Crystal record: Au2In4Sb (I4mm)

Au2In4Sb was derived from Au2In4Sn (Fmm2; itself made from In by substitution) by replacing Sn by Sb.

How was it computed?
The geometry is from r2SCAN (VASP, 450 eV cutoff) under symmetry constraints. Values from PBEsol (VASP) and the machine-learned potential PET-OMAD-S follow a separate relaxation.

Computing times, on virtual CPUs of a shared Intel Xeon server
Method | k-points | One run
r2SCAN (VASP) | 11×11×11 | 5 min on 8 CPUs
PBEsol (VASP) | 11×11×11 | 1.7 min on 4 CPUs
OFR2 (VASP) | 11×11×11 | 3.9 min on 8 CPUs
PET-OMAD-S | n/a | under 1 s on 1 CPU
One run is the wall time to compute the 7-atom cell from scratch, at fixed geometry with those k-points, plus any analysis of its bands, orbitals and charges, which differs between methods.

A machine-learned potential finds that this structure, once disturbed, distorts and gains at least 48 meV per atom. The density of states is a broadened average over interpolated bands, and can be 20% or more from the value at the Fermi level itself.

Where are the atoms?
The crystal is tetragonal (I4mm). Its primitive cell in POSCAR format:
Au2In4Sb
1.0
0 2.3285 -2.3285
0 2.3285 2.3285
15.1062 0 -2.3285
In Sb Au
4 1 2
Direct
0.9896 0.0104 0.0207
0.5715 0.4285 0.857
0.1539 0.8461 0.6922
0.2771 0.7229 0.4458
0.8632 0.1368 0.2737
0.7144 0.2856 0.5713
0.4303 0.5697 0.1394

What is known of its stability?
At 0 K, PET-OMAD-S finds a vibration that is very soft or unstable.

What does the calculation predict?
Property | Method and value
Formation energy (eV/atom) | r2SCAN gives −0.015, PBEsol gives −0.039, PET-OMAD-S gives −0.035
Volume per atom (Å³) | r2SCAN gives 23.40, PBEsol gives 22.64, PET-OMAD-S gives 22.70
Density of states at E_F (states/eV per atom) | r2SCAN gives 0.39, PBEsol gives 0.40

It has no band gap in r2SCAN.